Relaxed structures: TaSn2S6

In TaSn2S6, every Ta atom was replaced by Nb, W or Re. Each began in the structure of TaSn2S6, and the atoms and the lattice relaxed within its symmetry.

TaSn2S6 (P-3m1), relaxed in rVV10:
{"group": "P-3m1", "cell": {"a": 3.63, "c": 17.639}, "sites": [["S", "2d", "1/3", "2/3", 0.2433], ["S", "2d", "1/3", "2/3", 0.5836], ["S", "2d", "1/3", "2/3", 0.9184], ["Sn", "2c", 0, 0, 0.3299], ["Ta", "1a", 0, 0, 0]]}

NbSn2S6 (P-3m1), relaxed in rVV10:
{"group": "P-3m1", "cell": {"a": 3.636, "c": 17.574}, "sites": [["Nb", "1a", 0, 0, 0], ["S", "2d", "1/3", "2/3", 0.2428], ["S", "2d", "1/3", "2/3", 0.5836], ["S", "2d", "1/3", "2/3", 0.9176], ["Sn", "2c", 0, 0, 0.3296]]}

WSn2S6 (P-3m1), unstable to distortion according to a learned potential, relaxed in rVV10:
{"group": "P-3m1", "cell": {"a": 3.603, "c": 17.542}, "sites": [["S", "2d", "1/3", "2/3", 0.2406], ["S", "2d", "1/3", "2/3", 0.5844], ["S", "2d", "1/3", "2/3", 0.9206], ["Sn", "2c", 0, 0, 0.3281], ["W", "1a", 0, 0, 0]]}
